Ta3Mn7FeAl (P3m1)

The starting structure is a calculated one, made by putting other elements into a structure from the Materials Project or the Crystallography Open Database and relaxing it with the learned potential PET-OMat.

Method
The geometry is from r2SCAN (500 eV cutoff) under symmetry constraints. Values from the hybrid HSE12 and PBEsol follow a separate relaxation.

Computing times, on virtual CPUs of a shared AMD EPYC server
Method | k-points | One run
r2SCAN | 8×8×4 | 3.4 min on 1 CPU
PBEsol | 8×8×4 | 2 min on 1 CPU
r2SCAN+rVV10 | 8×8×4 | 1.9 min on 1 CPU
HSE12 | 8×8×4 | 2.1 min on 16 CPUs
PBEsol+DMFT (w2dynamics) | 8×8×4 | not given
One run is the wall time to compute the 12-atom cell from scratch, at fixed geometry with those k-points, plus any analysis of its bands, orbitals and charges, which differs between methods. DMFT's k-points and times are for primitive cells, which can have fewer atoms, and one run covers its bands and all the iterations of its loop.

r2SCAN tends to overstate a metal's moments. The formation energy's elemental references include antiferromagnetic fcc Mn. HSE12 tends to make a metal's bands too wide and its moments too large, so a GGA is often nearer to measurement. HSE12 is a refit of the screened hybrid HSE06, with more exact exchange. Bulk Ta3Mn7FeAl was computed with parallel spins. At its relaxed geometry under PBEsol, the lower of two antiparallel starts ends within 15 meV per magnetic atom, so the true order is left open. That test may not hold for r2SCAN, which finds much larger moments.

Structure
The crystal is trigonal (P3m1). Its primitive cell in extended XYZ format, in Å:
12
Lattice="4.8295 0 0 -2.4148 4.1825 0 0 0 7.77" pbc="T T T"
Al 0 2.788 6.831
Mn 2.415 1.394 3.424
Mn 1.19 2.101 1.476
Mn 0 4.162 1.476
Mn -1.19 2.101 1.476
Mn 3.636 0.689 5.374
Mn 2.415 2.804 5.374
Mn 1.194 0.689 5.374
Fe 2.415 1.394 7.292
Ta 0 0 0.006
Ta 0 0 2.93
Ta 0 2.788 3.957

Stability
At 0 K, PBEsol finds no imaginary vibration at the zone centre.

Properties
Property | Method and value
Formation energy (eV/atom) | r2SCAN gives −0.035, PBEsol gives −0.292
Spin moment per atom (μB) | r2SCAN gives 0.89, HSE12 gives 2.16, PBEsol gives 0.11
Volume per atom (Å³) | r2SCAN gives 13.08, PBEsol gives 12.37
Bulk modulus (GPa) | r2SCAN gives 155, PBEsol gives 260

It has no band gap in r2SCAN, and the states at the Fermi level are mainly Mn d. It has none in HSE12 either. The hybrid HSE06 in a DFT program has no result, as its electronic state failed the program's own checks. Dynamical mean-field theory (PBEsol+DMFT in w2dynamics; U = 6.6 eV and J = 0.82 eV on Fe d; U = 6 eV and J = 0.76 eV on Mn d) describes the paramagnet at 600 K. Such results depend on U and J. The paramagnet is a Fermi liquid. It has a mass enhancement of 1.7 and unscreened d moments of up to 0.8 μB.